Crystal record: Tl2Cr2As2O7 (P1)

The starting structure is that of K2Sb2Al2O7 (P-3m1), with Al replaced by Cr, Sb replaced by As, and K replaced by Tl.

VASP relaxed the atoms and the lattice in PBE+U, with PBE PAW potentials (O, Cr_pv, As, Tl_d), a 520 eV cutoff, Gaussian smearing of 0.05 eV, U = 3.7 eV on Cr d and 5×5×3 k-points along the computed cell's own vectors. r2SCAN was run once at that geometry, with no U, from the same starting spins. Its potential for Cr has the 3p shell in the core. The spins are collinear and spin–orbit coupling is left out, so no moment has an orbital part. An atom's moment is the part within a sphere round it, so the atoms' moments needn't add up to the cell's. In a test, such moments on V to Ni lay typically 0.2 to 0.4 μB from measured ordered moments. In a test, a search of spin orders like the one below ended with antiparallel spins for three in four known antiferromagnets, and with parallel ones for seven in eight ferromagnets.

Computing times, on virtual CPUs of a shared server
Method | k-points | Work | Runs | Total CPU time
PBE+U (VASP) | 5×5×3 | 1 cell of 13 atoms, relaxed | 47 | 17 h
r2SCAN (VASP) | 5×5×3 | 1 cell of 13 atoms, fixed geometry | 1 | 52 min
A total includes any relaxation, mostly from another method's geometry, and further runs for band edges, spin states, other properties or references, whose cells and meshes can differ.

The PBE+U formation energy is against the pure elements, each relaxed by the same method but with no U on Cr. It includes the fitted corrections of Wang et al. (2021) that the Materials Project uses: −0.687 eV for each O and −1.999 eV for each Cr. In a test on known compounds, such values lay typically 0.05 eV per atom from measured enthalpies, and over 0.18 in one case of ten. It doesn't show whether the crystal is stable against other compounds.

The crystal is triclinic (P1). Its 13-atom cell in JSON:
{"lattice_angstrom": [[5.8172, -0.1399, 0.0708], [-3.0297, 4.7029, -0.1733], [0.1099, -0.247, 9.9215]], "species": ["O", "O", "O", "O", "O", "O", "O", "Cr", "Cr", "As", "As", "Tl", "Tl"], "fractional": [[0.7153, 0.5753, 0.2621], [0.3078, 0.4295, 0.7478], [0.1537, 0.815, 0.7339], [0.3033, 0.0049, 0.2448], [0.9971, 0.9852, 0.9894], [0.8364, 0.1566, 0.2611], [0.6881, 0.022, 0.7638], [0.968, 0.9373, 0.1699], [0.0291, 0.0545, 0.8089], [0.3625, 0.7519, 0.8385], [0.636, 0.253, 0.1659], [0.3238, 0.6316, 0.3876], [0.6721, 0.3587, 0.6066]]}

Spin moments in μB, in the same order of atoms:
PBE+U: 0.00 −0.03 −0.01 −0.02 −0.14 −0.02 −0.01 2.90 2.99 0.02 0.01 0.00 0.00
r2SCAN: 0.02 −0.01 0.00 0.00 −0.15 0.00 0.01 2.83 2.92 0.03 0.02 0.00 0.00

Property | Method and value
Net spin moment of the 13-atom cell | PBE+U gives 6.00 μB, r2SCAN gives 6.00 μB
Formation energy | PBE+U gives −1.597 eV/atom
Volume | PBE+U gives 20.54 Å³ per atom

In PBE+U the state given has parallel spins, and a gap at the computed k-points. Its spins started with sizes of 4 μB on Cr. The crystal was first relaxed from a start with parallel spins, and two other patterns of signs were then tried at that geometry. The first state was taken further. The nearest other had antiparallel spins that cancel, and lay within 1 meV per atom of Cr of it, above or below. So small a difference leaves the true order open. While the symmetry was kept, the lowest of these states had partly filled d levels and no gap. So it was relaxed again with no symmetry, which lets the d orbitals fill otherwise. That lowered it by 35 meV per atom, and gave the structure and values here. The orders weren't compared again. Any distortions of under 0.02 Å were then averaged out. The crystal started in the space group P-3m1 and ended in P1. That change may belong to this one state at 0 K, and need not be seen in a sample.